Relaxed structures: YTaO4

In YTaO4, one Y atom in 4 was replaced by Rh, Pd or Ir. All runs used one cell of 24 atoms, in which the atoms and the lattice relaxed.

Rh substituting for Y in YTaO4 (C2/c), 1 in 4, relaxed in HSE06 (VASP):
24
Lattice="-0.2163 -5.4714 -3.7856 -0.2163 5.4714 -3.7856 6.9225 0 0.0291" pbc="T T T"
O 3.944 -0.312 -6.686
Ta 2.217 1.065 -6.614
O 0.491 -0.312 -6.542
O 1.991 -2.249 -5.194
O 5.446 3.124 -4.911
Y 4.047 -1.447 -4.701
Ta 0.55 -1.069 -4.736
O 2.32 0.403 -4.726
Y 0.604 4.024 -4.741
O 5.787 0.312 -4.647
O 6.128 -2.347 -4.502
O 2.66 3.223 -4.248
O 0.445 2.154 -3.177
O 3.795 -3.161 -3.122
O 0.52 -0.484 -2.936
Y 5.895 -3.982 -2.814
Ta 5.895 1.026 -2.814
Rh 2.434 1.877 -2.828
O 4.347 -0.484 -2.721
O 1.072 -3.161 -2.535
O 4.422 2.154 -2.48
O 6.003 0.312 -0.981
Ta 4.318 -1.069 -0.921
O 2.547 0.403 -0.93

Rh substituting for Y in YTaO4 (C2/c), 1 in 4, relaxed in PBEsol (VASP):
24
Lattice="-0.2055 -5.442 -3.7682 -0.2055 5.442 -3.7682 6.9186 0 0.0093" pbc="T T T"
O 3.947 -0.297 -6.661
Ta 2.235 1.063 -6.591
O 0.523 -0.297 -6.521
O 2.003 -2.247 -5.17
O 5.464 3.079 -4.892
Y 4.06 -1.442 -4.7
Ta 0.562 -1.068 -4.708
O 5.793 0.295 -4.656
O 2.34 0.412 -4.677
Y 0.616 4 -4.713
O 6.13 -2.363 -4.513
O 2.672 3.195 -4.243
O 0.466 2.149 -3.179
O 3.805 -3.122 -3.115
O 0.523 -0.473 -2.909
Y 5.9 -3.96 -2.818
Ta 5.9 1.029 -2.818
Rh 2.44 1.849 -2.823
O 4.358 -0.473 -2.737
O 1.076 -3.122 -2.531
O 4.415 2.149 -2.466
O 6.006 0.295 -0.98
O 2.541 0.412 -0.968
Ta 4.318 -1.068 -0.937

Rh substituting for Y in YTaO4 (C2/c), 1 in 4, relaxed in r2SCAN (VASP):
24
Lattice="-0.2133 -5.4768 -3.7889 -0.2133 5.4768 -3.7889 6.9543 0 0.0218" pbc="T T T"
O 3.97 -0.312 -6.701
Ta 2.235 1.077 -6.622
O 0.5 -0.312 -6.544
O 2.004 -2.258 -5.187
O 5.483 3.114 -4.918
Y 4.066 -1.442 -4.711
Ta 0.553 -1.085 -4.738
O 5.807 0.309 -4.656
O 2.351 0.41 -4.727
Y 0.616 4.034 -4.745
O 6.154 -2.362 -4.516
O 2.678 3.219 -4.269
O 0.449 2.168 -3.187
O 3.818 -3.156 -3.124
O 0.533 -0.479 -2.943
Y 5.925 -3.995 -2.823
Ta 5.925 1.038 -2.823
Rh 2.448 1.864 -2.834
O 4.363 -0.479 -2.724
O 1.078 -3.156 -2.543
O 4.447 2.168 -2.48
O 6.043 0.309 -0.99
Ta 4.343 -1.085 -0.929
O 2.545 0.41 -0.94

Rh substituting for Y in YTaO4 (C2/c), 1 in 4, relaxed in GAM (VASP) (doubtful):
24
Lattice="-0.2104 -5.6089 -3.7794 -0.2104 5.6089 -3.7794 7.1077 0 0.0075" pbc="T T T"
O 4.179 -0.365 -6.747
Ta 2.297 1.177 -6.611
O 0.416 -0.365 -6.475
O 2.066 -2.289 -5.142
O 5.667 3.213 -4.941
O 2.529 0.451 -4.797
Y 4.137 -1.409 -4.674
Ta 0.533 -1.217 -4.75
O 5.844 0.345 -4.592
O 6.245 -2.396 -4.494
O 2.739 3.32 -4.3
O 0.447 2.216 -3.15
O 3.919 -3.27 -3.125
O 0.636 -0.513 -3.03
Y 6.061 -4.155 -2.828
Ta 6.061 1.118 -2.828
Rh 2.508 1.928 -2.832
O 4.379 -0.513 -2.634
O 1.096 -3.27 -2.539
O 4.568 2.216 -2.513
O 6.279 0.345 -1.064
Y 0.878 -1.409 -0.99
Ta 4.483 -1.217 -0.914
O 2.486 0.451 -0.866

Pd substituting for Y in YTaO4 (C2/c), 1 in 4, spin-polarized, relaxed in HSE06 (VASP):
24
Lattice="-0.2146 -5.5073 -3.8339 -0.2146 5.5073 -3.8339 6.881 0 0.0278" pbc="T T T"
O 3.963 -0.341 -6.773
Ta 2.205 1.061 -6.699
O 0.446 -0.341 -6.625
O 1.957 -2.267 -5.156
O 5.435 3.17 -4.976
O 2.292 0.35 -4.858
Ta 0.534 -1.057 -4.808
Y 0.618 4.066 -4.824
Y 4.006 -1.442 -4.74
O 5.733 0.351 -4.69
O 6.07 -2.337 -4.56
O 2.667 3.24 -4.408
O 3.782 -3.206 -3.177
O 0.471 2.167 -3.209
O 0.512 -0.47 -2.988
Y 5.86 -4.009 -2.851
Ta 5.86 1.021 -2.851
Pd 2.419 1.909 -2.865
O 4.327 -0.47 -2.742
O 1.057 -3.206 -2.553
O 4.368 2.167 -2.521
O 5.987 0.351 -1.012
Ta 4.304 -1.057 -0.922
O 2.546 0.35 -0.872

Pd substituting for Y in YTaO4 (C2/c), 1 in 4, spin-polarized, relaxed in PBEsol (VASP):
24
Lattice="-0.2047 -5.4741 -3.8147 -0.2047 5.4741 -3.8147 6.8841 0 0.0096" pbc="T T T"
O 3.967 -0.326 -6.744
Ta 2.223 1.063 -6.672
O 0.479 -0.326 -6.601
O 1.976 -2.263 -5.123
O 5.456 3.121 -4.955
Ta 0.547 -1.058 -4.779
O 2.314 0.36 -4.81
Y 0.63 4.038 -4.795
Y 4.022 -1.436 -4.735
O 5.742 0.334 -4.696
O 6.079 -2.353 -4.565
O 2.675 3.211 -4.406
O 3.798 -3.163 -3.168
O 0.483 2.166 -3.213
O 0.517 -0.461 -2.961
Y 5.87 -3.986 -2.853
Ta 5.87 1.026 -2.853
Pd 2.428 1.874 -2.857
O 4.339 -0.461 -2.754
O 1.058 -3.163 -2.547
O 4.373 2.166 -2.502
O 5.998 0.334 -1.01
Ta 4.309 -1.058 -0.936
O 2.542 0.36 -0.905

Pd substituting for Y in YTaO4 (C2/c), 1 in 4, spin-polarized, relaxed in r2SCAN (VASP):
24
Lattice="-0.21 -5.5091 -3.8321 -0.21 5.5091 -3.8321 6.9182 0 0.0172" pbc="T T T"
O 3.992 -0.339 -6.78
Ta 2.227 1.079 -6.7
O 0.462 -0.339 -6.619
O 1.977 -2.272 -5.142
O 5.477 3.156 -4.975
Ta 0.544 -1.074 -4.804
O 2.326 0.364 -4.85
Y 0.632 4.072 -4.819
Y 4.032 -1.438 -4.748
O 5.759 0.346 -4.698
O 6.105 -2.353 -4.575
O 2.686 3.237 -4.425
O 3.811 -3.194 -3.175
O 0.475 2.177 -3.219
O 0.525 -0.466 -2.989
Y 5.896 -4.018 -2.859
Ta 5.896 1.031 -2.859
Pd 2.437 1.881 -2.868
O 4.349 -0.466 -2.747
O 1.063 -3.194 -2.56
O 4.399 2.177 -2.517
O 6.033 0.346 -1.02
Ta 4.33 -1.074 -0.931
O 2.548 0.364 -0.885

Pd substituting for Y in YTaO4 (C2/c), 1 in 4, spin-polarized, relaxed in GAM (VASP) (doubtful):
24
Lattice="-0.2038 -5.6505 -3.8311 -0.2038 5.6505 -3.8311 7.0542 0 -0.0014" pbc="T T T"
O 4.189 -0.397 -6.84
Ta 2.289 1.181 -6.705
O 0.388 -0.397 -6.57
O 2.039 -2.284 -5.108
O 5.628 3.266 -5.003
O 2.479 0.392 -4.934
Ta 0.539 -1.184 -4.815
Y 4.116 -1.418 -4.742
O 5.8 0.383 -4.664
O 6.207 -2.384 -4.577
O 2.742 3.367 -4.47
O 3.91 -3.316 -3.181
O 0.466 2.219 -3.2
O 0.597 -0.495 -3.056
Y 6.02 -4.182 -2.875
Ta 6.02 1.093 -2.875
Pd 2.492 1.925 -2.874
O 4.388 -0.495 -2.692
O 1.075 -3.316 -2.567
O 4.519 2.219 -2.548
O 6.239 0.383 -1.085
Y 0.869 -1.418 -1.006
Ta 4.446 -1.184 -0.933
O 2.506 0.392 -0.813

Ir substituting for Y in YTaO4 (C2/c), 1 in 4, relaxed in HSE06 (VASP):
24
Lattice="-0.2155 -5.4829 -3.7704 -0.2155 5.4829 -3.7704 6.952 0 0.0254" pbc="T T T"
O 3.93 -0.314 -6.662
Ta 2.23 1.078 -6.589
O 0.53 -0.314 -6.515
O 2.004 -2.243 -5.141
O 5.469 3.132 -4.889
Y 4.071 -1.451 -4.689
Ta 0.555 -1.078 -4.71
O 2.345 0.441 -4.672
Y 0.605 4.032 -4.718
O 5.814 0.306 -4.643
O 6.158 -2.351 -4.492
O 2.671 3.24 -4.266
O 0.438 2.146 -3.17
O 3.815 -3.173 -3.115
O 0.51 -0.494 -2.917
Y 5.921 -3.988 -2.806
Ta 5.921 1.02 -2.806
Ir 2.445 1.863 -2.818
O 4.381 -0.494 -2.719
O 1.076 -3.173 -2.521
O 4.453 2.146 -2.466
O 6.028 0.306 -0.968
O 2.546 0.441 -0.964
Ta 4.336 -1.078 -0.927

Ir substituting for Y in YTaO4 (C2/c), 1 in 4, relaxed in PBEsol (VASP):
24
Lattice="-0.2046 -5.454 -3.7569 -0.2046 5.454 -3.7569 6.9427 0 0.0058" pbc="T T T"
O 3.935 -0.299 -6.643
Ta 2.245 1.076 -6.572
O 0.556 -0.299 -6.501
O 2.012 -2.243 -5.131
O 5.482 3.088 -4.876
Y 4.081 -1.445 -4.692
Ta 0.568 -1.073 -4.688
O 5.815 0.289 -4.657
Y 0.614 4.009 -4.696
O 2.359 0.446 -4.632
O 6.157 -2.366 -4.506
O 2.683 3.211 -4.257
O 0.461 2.138 -3.177
O 3.822 -3.133 -3.114
O 0.513 -0.483 -2.892
Y 5.921 -3.966 -2.813
Ta 5.921 1.021 -2.813
Ir 2.45 1.844 -2.815
O 4.387 -0.483 -2.739
O 1.078 -3.133 -2.517
O 4.439 2.138 -2.454
O 6.027 0.289 -0.969
O 2.541 0.446 -0.999
Ta 4.332 -1.073 -0.943

Ir substituting for Y in YTaO4 (C2/c), 1 in 4, relaxed in r2SCAN (VASP):
24
Lattice="-0.2139 -5.4885 -3.7787 -0.2139 5.4885 -3.7787 6.9771 0 0.0211" pbc="T T T"
O 3.955 -0.314 -6.683
Ta 2.242 1.087 -6.605
O 0.53 -0.314 -6.526
O 2.012 -2.254 -5.146
O 5.499 3.122 -4.9
Y 4.084 -1.445 -4.7
Ta 0.555 -1.091 -4.72
O 5.826 0.305 -4.654
O 2.368 0.442 -4.684
Y 0.614 4.044 -4.731
O 6.176 -2.367 -4.51
O 2.686 3.235 -4.284
O 0.443 2.159 -3.187
O 3.832 -3.167 -3.121
O 0.519 -0.489 -2.929
Y 5.945 -4 -2.816
Ta 5.945 1.032 -2.816
Ir 2.456 1.859 -2.826
O 4.393 -0.489 -2.723
O 1.08 -3.167 -2.531
O 4.469 2.159 -2.465
O 6.063 0.305 -0.977
O 2.544 0.442 -0.968
Ta 4.357 -1.091 -0.932

Ir substituting for Y in YTaO4 (C2/c), 1 in 4, relaxed in GAM (VASP) (doubtful):
24
Lattice="-0.2129 -5.617 -3.7713 -0.2129 5.617 -3.7713 7.1124 0 0.0116" pbc="T T T"
O 4.145 -0.361 -6.726
Ta 2.294 1.177 -6.595
O 0.444 -0.361 -6.465
O 2.059 -2.284 -5.125
O 5.673 3.214 -4.917
Y 4.131 -1.408 -4.663
Ta 0.521 -1.219 -4.735
O 2.54 0.49 -4.748
O 5.853 0.336 -4.592
O 6.242 -2.403 -4.49
O 2.743 3.333 -4.295
O 3.916 -3.277 -3.119
O 0.447 2.195 -3.14
O 0.615 -0.526 -3.015
Y 6.064 -4.157 -2.818
Ta 6.064 1.107 -2.818
Ir 2.507 1.933 -2.824
O 4.4 -0.526 -2.633
O 1.099 -3.277 -2.529
O 4.568 2.195 -2.508
Y 0.884 -1.408 -0.985
O 6.275 0.336 -1.044
Ta 4.493 -1.219 -0.913
O 2.475 0.49 -0.9
